Crystal record: Pt4AlGe3 (Pm)

This crystal was modelled from PtGe (Pnma) by replacing 25% of the Ge by Al in an ordered pattern.

Structure relaxed by PBEsol in a DFT program. Relaxed separately: the hybrid HSE06 and the machine-learned potential PET-OMAD-S.

Computing times, on virtual CPUs of a shared AMD EPYC server
Method | k-points | One run
PBEsol | 6×9×6 | 90 s on 1 CPU
r2SCAN | 6×9×6 | 91 s on 1 CPU
HSE06 | 5×7×5 | 87 s on 4 CPUs
PET-OMAD-S | n/a | under 1 s on 1 CPU
One run is the wall time to compute the 8-atom cell from scratch, at fixed geometry with those k-points, plus any analysis of its bands, orbitals and charges, which differs between methods.

HSE06 tends to make a metal's bands too wide and its moments too large, so a GGA is often nearer to measurement. The density of states is a broadened average over interpolated bands, and can be 20% or more from the value at the Fermi level itself.

The crystal is monoclinic (Pm). Its primitive cell in extended XYZ format, in Å:
8
Lattice="5.6583 0 -0.0069 0 3.6855 0 -0.0072 0 6.1112" pbc="T T T"
Al 4.623 0.921 2.511
Ge 0.995 2.764 3.553
Ge 3.863 2.764 5.574
Ge 1.796 0.921 0.549
Pt 2.817 0.921 4.22
Pt 2.859 2.764 1.914
Pt 0.01 2.764 1.168
Pt 5.641 0.921 4.927

Formation energy (eV/atom): PBEsol gives −0.640, HSE06 gives −0.759, PET-OMAD-S gives −0.629
Volume per atom (Å³): PBEsol gives 15.93, HSE06 gives 16.00, PET-OMAD-S gives 15.94
Bulk modulus (GPa): PBEsol gives 171, PET-OMAD-S gives 158
Density of states within 0.4 eV of E_F (states/eV per atom): PBEsol gives 0.24, HSE06 gives 0.18
Shear modulus (GPa): PBEsol gives 67, PET-OMAD-S gives 54
Debye temperature from elasticity (K): PBEsol gives 297, PET-OMAD-S gives 267

It has no band gap in PBEsol, and the states at the Fermi level are mainly Pt d and Ge p. It has none in HSE06 either.

At 0 K, PBEsol finds no imaginary vibration at the zone centre.